Relaxed structures: AlGaAsSb

One point defect at a time was put into AlGaAsSb: Al vacancy (next to 3 As and 1 Sb); Al-on-As antisite (site 2 of 2); Sb vacancy (site 2 of 2). The perfect cell has 32 atoms. Its lattice was held, and the atoms relaxed.

AlGaAsSb (Pm), relaxed in LDA (VASP):
{"group": "Pm", "cell": {"a": 7.177, "b": 4.151, "c": 7.191, "beta": 109.33}, "sites": [["Al", "1b", 0.0056, 0.5, 0.5187], ["Al", "1b", 0.4939, 0.5, 0.9797], ["As", "1a", 0.875, 0, 0.6272], ["As", "1b", 0.3748, 0.5, 0.6208], ["Ga", "1a", 0.5051, 0, 0.5127], ["Ga", "1a", 0.9946, 0, 0.9866], ["Sb", "1a", 0.3748, 0, 0.1257], ["Sb", "1b", 0.8761, 0.5, 0.1286]]}

A neutral Al vacancy (next to 3 As and 1 Sb) in AlGaAsSb (Pm), 32-atom cell, relaxed in LDA (VASP):
31
Lattice="-6.7901 0 -4.7905 0.0064 -8.303 7.1768 0.0064 8.303 7.1768" pbc="T T T"
Ga -3.53 0.076 -2.412
Al -6.614 2.076 -1.349
Al -6.619 -2.082 -1.2
As -4.186 -2.038 -1.191
As -4.177 2.076 -1.133
Sb -1.438 2.076 1.244
Al -3.551 -2.078 1.251
As -4.311 -4.191 2.388
Ga -6.492 0.02 2.358
As -4.076 0.073 2.359
Ga -6.492 4.132 2.358
As -4.076 4.078 2.359
Ga -6.772 -8.175 2.487
Ga -6.772 -4.28 2.487
Ga -3.524 -4.228 4.765
Sb -0.875 -4.154 4.815
Ga -3.487 -0.046 4.75
Sb -0.834 0.029 4.783
Sb -0.834 4.122 4.783
Ga -3.487 4.197 4.75
As -4.186 2.076 5.935
Al -6.612 -2.069 5.977
As -4.18 -2.113 5.986
Al -6.626 2.076 5.97
Sb -0.854 -2.055 8.348
Al -3.509 2.076 8.342
Sb -0.827 2.076 8.333
Sb -0.854 6.206 8.348
Al -3.545 -2.074 8.428
As -4.304 0.04 9.565
Sb -0.869 0.003 11.992

A neutral Al-on-As antisite (site 2 of 2) in AlGaAsSb (Pm), 32-atom cell, spin-polarized, relaxed in LDA (VASP):
32
Lattice="-6.7901 0 -4.7905 0.0064 -8.303 7.1768 0.0064 8.303 7.1768" pbc="T T T"
Ga -3.554 0.011 -2.45
Al -6.608 -2.05 -1.205
Al -6.637 2.076 -1.164
Sb -0.864 -2.053 1.198
Al -3.515 -2.045 1.175
Sb -0.863 2.076 1.192
Al -3.57 2.076 1.288
Ga -6.675 -4.157 2.343
As -4.243 -4.119 2.334
Ga -6.674 -0.01 2.408
Ga -6.674 4.161 2.408
As -4.237 -0.015 2.457
As -4.237 4.166 2.457
Ga -3.548 -4.163 4.727
Sb -0.896 -4.119 4.749
Ga -3.509 -0.013 4.832
Sb -0.884 -0.003 4.805
Ga -3.509 4.165 4.832
Sb -0.884 4.154 4.805
Al -4.078 -6.227 5.945
Al -6.601 -2.101 5.972
As -4.18 -2.096 5.957
Al -6.647 2.076 5.997
As -4.214 2.076 5.978
As -4.18 6.248 5.957
Al -3.509 -2.106 8.352
Sb -0.858 -2.099 8.375
Al -3.514 2.076 8.371
Sb -0.86 2.076 8.379
Ga -6.669 0.006 9.52
As -4.236 -0.033 9.511
Sb -0.89 -0.033 11.926

A neutral Sb vacancy (site 2 of 2) in AlGaAsSb (Pm), 32-atom cell, relaxed in LDA (VASP):
31
Lattice="-6.7901 0 -4.7905 0.0064 -8.303 7.1768 0.0064 8.303 7.1768" pbc="T T T"
Al -6.665 -1.967 -1.105
Al -6.651 2.076 -1.118
Al -3.501 -2.022 1.168
Sb -0.836 -2.026 1.226
Al -3.478 2.076 1.237
Ga -6.727 -4.185 2.208
As -4.252 -4.129 2.352
As -4.22 0.018 2.467
As -4.22 4.133 2.467
Ga -6.675 0.289 2.894
Ga -6.675 3.863 2.894
Sb -0.797 -4.311 4.498
Ga -3.428 -8.271 4.767
Ga -3.428 -4.184 4.767
Ga -3.365 -0.012 4.813
Ga -3.365 4.164 4.813
Al -6.741 2.076 5.034
Sb -0.753 0.074 5.138
Sb -0.753 4.077 5.138
As -4.342 2.076 5.808
As -4.2 -2.107 5.949
As -4.2 6.259 5.949
As -4.195 -6.227 5.992
Al -6.659 -2.184 6.072
Al -3.495 -2.129 8.345
Al -4.119 2.076 8.259
Sb -0.815 -6.227 8.387
Sb -0.83 -2.126 8.402
Ga -6.72 0.034 9.385
As -4.245 -0.023 9.529
Sb -0.791 0.159 11.675
